Computed properties of WMoRuNi (Pmm2)

The starting structure is that of MoIr (Pmma), with Ir replaced by equal parts of Ru and Ni and half of the Mo replaced by W in one ordered arrangement.

How was it computed?
VASP relaxed the cell in r2SCAN, with PBE PAW potentials (Ni, Mo_sv, Ru_pv, W_sv), a 450 eV cutoff, Gaussian smearing of 0.1 eV. A copy was also relaxed with PBEsol (VASP) and the machine-learned potential PET-OMat-S.

Computing times, on virtual CPUs of a shared Intel Xeon server
Method | k-points | One run
r2SCAN (VASP) | 14×9×8 | not given
r2SCAN (GPAW) | 14×9×8 | 3.3 min on 8 CPUs
PBEsol (VASP) | 14×9×8 | not given
rSCAN (VASP) | 14×9×8 | not given
PET-OMat-S | n/a | under 1 s on 1 CPU
One run is the wall time to compute the 4-atom cell from scratch, at fixed geometry with those k-points, plus any analysis of its bands, orbitals and charges, which differs between methods.

The properties listed below are for a state with no moment on Ni. The density of states is a broadened average over interpolated bands, and can be 20% or more from the value at the Fermi level itself. The k-mesh alone can make changes of about 3% in the density of states, so its trend here is hardly resolved.

Where are the atoms?
The crystal is orthorhombic, Pmm2 (No. 25), with a = 2.754 Å, b = 4.322 Å, c = 4.684 Å. Its sites are Ni 1c (1/2, 0, 0.678); Mo 1b (0, 1/2, 0.816); Ru 1d (1/2, 1/2, 0.335); W 1a (0, 0, 0.172).

What does the calculation predict?
Property | r2SCAN | PBEsol | PET-OMat-S
Formation energy (eV/atom) | 0.086 | 0.036 | 0.040
Volume per atom (Å³) | 13.94 | 13.72 | 14.15
Bulk modulus (GPa) | n/a | 295 | n/a
Density of states at E_F (states/eV per atom) | 0.92 | 0.94 | n/a
Shear modulus (GPa) | n/a | 110 | n/a
Debye temperature from elasticity (K) | n/a | 401 | n/a
Highest phonon at Γ (cm⁻¹) | n/a | 244 | 222

It has no band gap in r2SCAN, and the states at the Fermi level are mainly Ni d, Mo d and Ru d.

What is known of its stability?
At 0 K, PBEsol finds no imaginary vibration at the zone centre, though PET-OMat-S finds it unstable against strain. In r2SCAN it is unstable against its elements.